Computed properties of WNbZrSnS8 (P-1)

This crystal was built from WTiSn2S8 (C2/m; itself made from SnS2 by substitution) by replacing 50% of the Sn by Zr in an ordered pattern, then replacing Ti by Nb.

How was it computed?
The DFT code relaxed the cell in r2SCAN, with the DFT code's soft PAW datasets, plane waves to 500 eV, Gaussian smearing of 0.1 eV. A copy was also relaxed with the hybrid HSE06.

Computing times, on virtual CPUs of a shared AMD EPYC server
Method | k-points | One run
r2SCAN | 5×6×6 | 3.2 min on 1 CPU
r2SCAN+D3(BJ) | 5×6×6 | 1.8 min on 1 CPU
HSE06 | 5×6×6 | 3.2 min on 12 CPUs
One run is the wall time to compute the 12-atom cell from scratch, at fixed geometry with those k-points, plus any analysis of its bands, orbitals and charges, which differs between methods.

The formation energy's elemental references include the S8 molecule. HSE06 tends to make a metal's bands too wide and its moments too large, so a GGA is often nearer to measurement. The density of states is a broadened average over interpolated bands, and can be 20% or more from the value at the Fermi level itself.

Where are the atoms?
{"space_group": "P-1 (No. 2)", "abc_angstrom": [6.842, 7.047, 7.464], "angles": [63.22, 62.91, 62.02], "sites": [["S", "2i", 0.2735, 0.2491, 0.2252], ["S", "2i", 0.2411, 0.7679, 0.2308], ["S", "2i", 0.7605, 0.2337, 0.2293], ["S", "2i", 0.2453, 0.2364, 0.7698], ["Nb", "1d", 0.5, 0, 0], ["Zr", "1c", 0, 0.5, 0], ["Sn", "1b", 0, 0, 0.5], ["W", "1a", 0, 0, 0]]}

What does the calculation predict?
Property | r2SCAN | HSE06
Formation energy (eV/atom) | −0.987 | −0.887
Volume per atom (Å³) | 22.48 | 22.37
Bulk modulus (GPa) | n/a | 38
Density of states within 0.4 eV of E_F (states/eV per atom) | 0.34 | 0.25

It has no band gap in r2SCAN, and the states at the Fermi level are mainly W d and S p. It has none in HSE06 either. The tight-binding model GFN1-xTB disagrees on the density of states within 0.4 eV of E_F, giving 0.60 states/eV per atom.

What is known of its stability?
At 0 K, r2SCAN finds no imaginary vibration at the zone centre, though the machine-learned potential SevenNet-l3i5 finds it unstable, with imaginary vibration at the zone centre (down to 92i cm⁻¹).